Orthorhombic Zn5S3Te2 from first principles

Zn5S3Te2 was modelled from Cd5S3Te2 (Imm2; itself made from CdS by substitution) by replacing Cd by Zn.

The geometry is from r2SCAN (our DFT code, 500 eV cutoff) under symmetry constraints. Single-point runs followed with the hybrid HSE06 (our DFT code).

Computing times, on virtual CPUs of a shared AMD EPYC server
Method | k-points | One run
r2SCAN (our DFT code) | 6×6×6 | 2.1 min on 1 CPU
revTPSS (VASP) | 6×6×6 | not given
HSEsol (VASP) | 3×3×3 | not given
HSE06 (our DFT code) | 4×4×4 | 1.7 min on 2 CPUs
One run is the wall time to compute the 10-atom cell from scratch, at fixed geometry with those k-points, plus any analysis of its bands, orbitals and charges, which differs between methods. Semilocal runs correct the energies, forces and stresses of HSE06 (our DFT code) for a coarse k-mesh, and a single run's time leaves them out.

Spin-orbit coupling is left out of the properties listed below, though the crystal holds Te. The formation energy's elemental references include the S8 molecule. For the thermal conductivity, force constants were fitted to randomly displaced supercells, with k-meshes of their own, for the phonons' Boltzmann equation with three-phonon, four-phonon and isotope scattering. The crystal is perfect, ordered and at its 0 K volume, and conduction and scattering by electrons are left out. With r2SCAN or PBEsol, half of about 90 measured crystals came within a fifth and nine in ten within a factor of 2, not counting the softest and most anharmonic, for which no value is given. A random alloy can conduct several times less than an ordered one, and tens of times less if its masses differ widely. A learned potential lacks long-range dipole forces, and is typically 10 to 25% from DFT. The HSE06 k-mesh is coarse, which can put its gap about 0.1 eV off.

data_Zn5S3Te2
_symmetry_space_group_name_H-M 'Imm2'
_symmetry_Int_Tables_number 44
_cell_length_a 4.023
_cell_length_b 20.196
_cell_length_c 5.624
_cell_angle_alpha 90
_cell_angle_beta 90
_cell_angle_gamma 90
loop_
_atom_site_label
_atom_site_fract_x
_atom_site_fract_y
_atom_site_fract_z
S1 0 0.0897 0.2502
S2 0 0.5 0.2469
Zn1 0 0.188 0.0354
Zn2 0 0.4103 0.9786
Zn3 0 0 0.979
Te1 0 0.3044 0.2479

Method | Band gap (eV) | Formation energy (eV/atom) | Volume per atom (Å³) | Mean lattice thermal conductivity at 300 K (W/(m K))
r2SCAN | 1.27 | −0.774 | 22.85 | 9.38
HSE06 | 1.74 | n/a | n/a | n/a

In r2SCAN the gap is nearly direct; the valence edge is mainly Te p; the conduction edge is mainly Zn s and S s. Local-orbital LDA in the program GPAW disagrees on the band gap, giving 0.62 eV. BEEF-vdW typically makes a semiconductor's gap 0.9 eV too narrow. BEEF-vdW in the program VASP disagrees on the band gap, giving 0.67 eV.

At 0 K, r2SCAN finds no imaginary vibration at the zone centre.